Relaxed structures: InGa2AlP4

In InGa2AlP4, every P atom was replaced by As or Sb. Each began in the structure of InGa2AlP4, and the atoms and the lattice relaxed within its symmetry.

InGa2AlP4 (Pmm2), relaxed in r2SCAN (our DFT code):
{"group": "Pmm2", "cell": {"a": 3.93, "b": 3.935, "c": 11.179}, "sites": [["Al", "1d", 0.5, 0.5, 0.7403], ["Ga", "1a", 0, 0, 0.4997], ["Ga", "1d", 0.5, 0.5, 0.26], ["In", "1a", 0, 0, 0.0003], ["P", "1b", 0, 0.5, 0.1412], ["P", "1b", 0, 0.5, 0.6201], ["P", "1c", 0.5, 0, 0.3797], ["P", "1c", 0.5, 0, 0.8586]]}

InGa2AlP4 (Pmm2), relaxed in vdW-DF3-opt2 (Quantum ESPRESSO):
{"group": "Pmm2", "cell": {"a": 3.94, "b": 3.945, "c": 11.201}, "sites": [["Al", "1d", 0.5, 0.5, 0.7404], ["Ga", "1a", 0, 0, 0.5], ["Ga", "1d", 0.5, 0.5, 0.2599], ["In", "1a", 0, 0, 0.0001], ["P", "1b", 0, 0.5, 0.1409], ["P", "1b", 0, 0.5, 0.6206], ["P", "1c", 0.5, 0, 0.3798], ["P", "1c", 0.5, 0, 0.8584]]}

InGa2AlP4 (Pmm2), relaxed in SCAN (VASP):
{"group": "Pmm2", "cell": {"a": 3.929, "b": 3.936, "c": 11.134}, "sites": [["Al", "1d", 0.5, 0.5, 0.7404], ["Ga", "1a", 0, 0, 0.4999], ["Ga", "1d", 0.5, 0.5, 0.2601], ["In", "1a", 0, 0, 0.0001], ["P", "1b", 0, 0.5, 0.1408], ["P", "1b", 0, 0.5, 0.6204], ["P", "1c", 0.5, 0, 0.3799], ["P", "1c", 0.5, 0, 0.8585]]}

InGa2AlAs4 (Pmm2), relaxed in r2SCAN (our DFT code):
{"group": "Pmm2", "cell": {"a": 4.079, "b": 4.083, "c": 11.588}, "sites": [["Al", "1d", 0.5, 0.5, 0.741], ["As", "1b", 0, 0.5, 0.14], ["As", "1b", 0, 0.5, 0.6208], ["As", "1c", 0.5, 0, 0.3796], ["As", "1c", 0.5, 0, 0.8593], ["Ga", "1a", 0, 0, 0.5], ["Ga", "1d", 0.5, 0.5, 0.2593], ["In", "1a", 0, 0, 0]]}

InGa2AlAs4 (Pmm2), relaxed in PBEsol (our DFT code):
{"group": "Pmm2", "cell": {"a": 4.074, "b": 4.078, "c": 11.556}, "sites": [["Al", "1d", 0.5, 0.5, 0.7412], ["As", "1b", 0, 0.5, 0.1398], ["As", "1b", 0, 0.5, 0.6206], ["As", "1c", 0.5, 0, 0.3794], ["As", "1c", 0.5, 0, 0.8598], ["Ga", "1a", 0, 0, 0.4999], ["Ga", "1d", 0.5, 0.5, 0.2592], ["In", "1a", 0, 0, 0.0001]]}

InGa2AlSb4 (Pmm2), relaxed in r2SCAN (our DFT code):
{"group": "Pmm2", "cell": {"a": 4.416, "b": 4.42, "c": 12.502}, "sites": [["Al", "1d", 0.5, 0.5, 0.742], ["Ga", "1a", 0, 0, 0.4992], ["Ga", "1d", 0.5, 0.5, 0.2583], ["In", "1a", 0, 0, 0.0008], ["Sb", "1b", 0, 0.5, 0.1384], ["Sb", "1b", 0, 0.5, 0.6201], ["Sb", "1c", 0.5, 0, 0.3787], ["Sb", "1c", 0.5, 0, 0.8625]]}

InGa2AlSb4 (Pmm2), relaxed in vdW-DF3-opt2 (Quantum ESPRESSO):
{"group": "Pmm2", "cell": {"a": 4.432, "b": 4.434, "c": 12.533}, "sites": [["Al", "1d", 0.5, 0.5, 0.258], ["Ga", "1a", 0, 0, 0.5005], ["Ga", "1d", 0.5, 0.5, 0.7419], ["In", "1a", 0, 0, 0.9997], ["Sb", "1b", 0, 0.5, 0.1377], ["Sb", "1b", 0, 0.5, 0.621], ["Sb", "1c", 0.5, 0, 0.3793], ["Sb", "1c", 0.5, 0, 0.8618]]}

InGa2AlSb4 (Pmm2), relaxed in SCAN (VASP):
{"group": "Pmm2", "cell": {"a": 4.401, "b": 4.406, "c": 12.479}, "sites": [["Al", "1d", 0.5, 0.5, 0.7424], ["Ga", "1a", 0, 0, 0.499], ["Ga", "1d", 0.5, 0.5, 0.258], ["In", "1a", 0, 0, 0.0009], ["Sb", "1b", 0, 0.5, 0.1379], ["Sb", "1b", 0, 0.5, 0.62], ["Sb", "1c", 0.5, 0, 0.3784], ["Sb", "1c", 0.5, 0, 0.8634]]}

InGa2AlAs4 (Pmm2), held on the lattice of InGa2AlP4, relaxed in r2SCAN (our DFT code):
{"group": "Pmm2", "cell": {"a": 3.93, "b": 3.935, "c": 11.179}, "sites": [["Al", "1d", 0.5, 0.5, 0.7406], ["As", "1b", 0, 0.5, 0.141], ["As", "1b", 0, 0.5, 0.6204], ["As", "1c", 0.5, 0, 0.3797], ["As", "1c", 0.5, 0, 0.8586], ["Ga", "1a", 0, 0, 0.4999], ["Ga", "1d", 0.5, 0.5, 0.2598], ["In", "1a", 0, 0, 0.0001]]}

InGa2AlAs4 (Pmm2), held on the lattice of InGa2AlP4, relaxed in PBEsol (our DFT code):
{"group": "Pmm2", "cell": {"a": 3.921, "b": 3.926, "c": 11.138}, "sites": [["Al", "1d", 0.5, 0.5, 0.7407], ["As", "1b", 0, 0.5, 0.1408], ["As", "1b", 0, 0.5, 0.6202], ["As", "1c", 0.5, 0, 0.3796], ["As", "1c", 0.5, 0, 0.859], ["Ga", "1a", 0, 0, 0.4999], ["Ga", "1d", 0.5, 0.5, 0.2597], ["In", "1a", 0, 0, 0.0002]]}
